Crystal record: Hf3RhNi2Al3 (P-62m)

This crystal was built from Hf3RhCo2Al3 (P-62m) by replacing Co by Ni.

Structure relaxed by r2SCAN in our DFT code. Relaxed separately: the hybrid HSE06 (our DFT code), PBEsol (our DFT code) and the machine-learned potential MACE-MPA-0.

Computing times, on virtual CPUs of a shared AMD EPYC server
Method | k-points | One run
r2SCAN (our DFT code) | 6×6×10 | 86 s on 1 CPU
PBEsol (our DFT code) | 6×6×10 | 86 s on 1 CPU
r2SCAN-L (VASP) | 6×6×10 | not given
r2SCAN+rVV10 (our DFT code) | 6×6×10 | 64 s on 1 CPU
HSE06 (our DFT code) | 6×6×10 | 3 min on 12 CPUs
MACE-MPA-0 | n/a | under 1 s on 1 CPU
One run is the wall time to compute the 9-atom cell from scratch, at fixed geometry with those k-points, plus any analysis of its bands, orbitals and charges, which differs between methods.

The properties listed below are for a state with no moment on Ni. HSE06 tends to make a metal's bands too wide and its moments too large, so a GGA is often nearer to measurement. The density of states is a broadened average over interpolated bands, and can be 20% or more from the value at the Fermi level itself.

Formation energy (eV/atom): r2SCAN gives −0.729, HSE06 gives −0.765, PBEsol gives −0.695, MACE-MPA-0 gives −0.709
Volume per atom (Å³): r2SCAN gives 15.98, HSE06 gives 16.02, PBEsol gives 15.78, MACE-MPA-0 gives 16.20
Bulk modulus (GPa): r2SCAN gives 160, PBEsol gives 160, MACE-MPA-0 gives 153
Density of states at E_F (states/eV per atom): r2SCAN gives 0.49, HSE06 gives 0.40, PBEsol gives 0.56
Shear modulus (GPa): r2SCAN gives 65, PBEsol gives 63, MACE-MPA-0 gives 40
Debye temperature from elasticity (K): r2SCAN gives 343, PBEsol gives 338, MACE-MPA-0 gives 274
Highest phonon at Γ (cm⁻¹): PBEsol gives 357, MACE-MPA-0 gives 327

It has no band gap in r2SCAN. It has none in HSE06 either.

At 0 K, PBEsol finds no imaginary vibration at the zone centre, though MACE-MPA-0 finds it unstable, with imaginary vibration in a supercell of 72 atoms (down to 30i cm⁻¹).

The crystal is hexagonal (P-62m). Its primitive cell in extended XYZ format, in Å:
9
Lattice="6.8014 0 0 -3.4007 5.8902 0 0 0 3.59" pbc="T T T"
Al -0.874 1.514 1.795
Al 1.749 0 1.795
Al 2.526 4.376 1.795
Ni 3.401 1.963 1.795
Ni 0 3.927 1.795
Rh 0 0 0
Hf -1.992 3.45 0
Hf 3.984 0 0
Hf 1.409 2.44 0